Trigonal Ti4ZrS5Se5 from first principles

This crystal was built from Hf4ZrS5Se5 (P3m1; itself made from HfSe2 by substitution) by replacing Hf by Ti.

We optimised the atoms and lattice with plane-wave r2SCAN+D3(BJ) in our DFT code, keeping the symmetry. We then ran the hybrid HSE06+D3(BJ) (our DFT code) on the result. For comparison we relaxed it with rVV10 (our DFT code).

Computing times, on virtual CPUs of a shared AMD EPYC server
Method | k-points | One run
r2SCAN+D3(BJ) (our DFT code) | 10×10×1 | 67 s on 1 CPU
r2SCAN+D3(BJ) (GPAW) | 10×10×1 | not given
rVV10 (our DFT code) | 10×10×1 | 41 s on 1 CPU
r2SCAN (our DFT code) | 10×10×1 | 41 s on 1 CPU
MS-PBEl (VASP) | 10×10×1 | not given
HISS (our DFT code) | 6×6×1 | 84 s on 2 CPUs
HSE06+D3(BJ) (our DFT code) | 10×10×1 | 80 s on 8 CPUs
HSE06+D3(BJ) (VASP) | 10×10×1 | not given
One run is the wall time to compute the 15-atom cell from scratch, at fixed geometry with those k-points, plus any analysis of its bands, orbitals and charges, which differs between methods. HSE06+D3(BJ) (VASP) takes its exact exchange from every second k-point along each axis.

The formation energy's elemental references include the S8 molecule. HSE06+D3(BJ) tends to make a metal's bands too wide and its moments too large, so a GGA is often nearer to measurement. The density of states is a broadened average over interpolated bands, and can be 20% or more from the value at the Fermi level itself.

The crystal is trigonal, P3m1 (No. 156), with a = 3.526 Å, c = 29.500 Å. Its sites are S 1b (1/3, 2/3, 0.0501), 1c (2/3, 1/3, 0.3535), 1c (2/3, 1/3, 0.5438), 1b (1/3, 2/3, 0.4454), 1c (2/3, 1/3, 0.7519); Se 1c (2/3, 1/3, 0.1503), 1b (1/3, 2/3, 0.2536), 1b (1/3, 2/3, 0.6518), 1c (2/3, 1/3, 0.9526), 1b (1/3, 2/3, 0.8494); Zr 1a (0, 0, 0.5940); Ti 1a (0, 0, 0.0057), 1a (0, 0, 0.2020), 1a (0, 0, 0.3995), 1a (0, 0, 0.7963).

Formation energy (eV/atom): r2SCAN+D3(BJ) gives −1.482, rVV10 gives −1.296
Volume per atom (Å³): r2SCAN+D3(BJ) gives 21.18, rVV10 gives 21.74
Density of states within 0.4 eV of E_F (states/eV per atom): r2SCAN+D3(BJ) gives 0.26, HSE06+D3(BJ) gives 0.15, rVV10 gives 0.36

It has no band gap in r2SCAN+D3(BJ), and the states at the Fermi level are mainly Ti d. It has none in HSE06+D3(BJ) either.